ScGe2BiO6 (Amm2)

ScGe2BiO6 was built from ScPb2NbO6 (Amm2; itself made from PbZrO3 by substitution) by replacing Nb by Bi, then replacing Pb by Ge.

How was it computed?
VASP relaxed the cell in r2SCAN, with PBE PAW potentials (O, Sc_sv, Ge_d, Bi_d), a 520 eV cutoff, Gaussian smearing of 0.1 eV. A copy was also relaxed with PBEsol (VASP) and the machine-learned potential SevenNet-0.

Computing times, on virtual CPUs of a shared Intel Xeon server
Method | k-points | One run
r2SCAN (VASP) | 4×7×7 | not given
r2SCAN (GPAW) | 4×7×7 | 3.7 min on 8 CPUs
PBEsol (VASP) | 4×7×7 | not given
LAK (VASP) | 4×7×7 | not given
HSE06 (VASP) | 2×4×4 | not given
SevenNet-0 | n/a | under 1 s on 1 CPU
One run is the wall time to compute the 10-atom cell from scratch, at fixed geometry with those k-points, plus any analysis of its bands, orbitals and charges, which differs between methods.

A machine-learned potential finds that this structure, once disturbed, distorts and gains at least 258 meV per atom. The density of states is a broadened average over interpolated bands, and can be 20% or more from the value at the Fermi level itself.

Where are the atoms?
The crystal is orthorhombic (Amm2). Its primitive cell in JSON:
{"lattice_angstrom": [[-8.2348, 0.0, 0.0], [0.0, -2.9898, 2.926], [0.0, 2.9898, 2.926]], "species": ["O", "O", "O", "O", "O", "O", "Sc", "Bi", "Ge", "Ge"], "fractional": [[0.0, 0.0399, 0.5913], [0.0, 0.5913, 0.0399], [0.7392, 0.5834, 0.5834], [0.5, 0.0115, 0.6019], [0.5, 0.6019, 0.0115], [0.2608, 0.5834, 0.5834], [0.5, 0.4775, 0.4775], [0.0, 0.5278, 0.5278], [0.6893, 0.8986, 0.8986], [0.3107, 0.8986, 0.8986]]}

What is known of its stability?
At 0 K, SevenNet-0 finds it unstable, with imaginary vibration at the zone centre (down to 124i cm⁻¹).

What does the calculation predict?
Method | Formation energy (eV/atom) | Volume per atom (Å³) | Density of states at E_F (states/eV per atom)
r2SCAN | −1.627 | 14.41 | 0.40
PBEsol | −1.577 | 14.40 | 0.47
SevenNet-0 | −1.582 | 15.31 | n/a

It has no band gap in r2SCAN, and the states at the Fermi level are mainly O p and Ge s.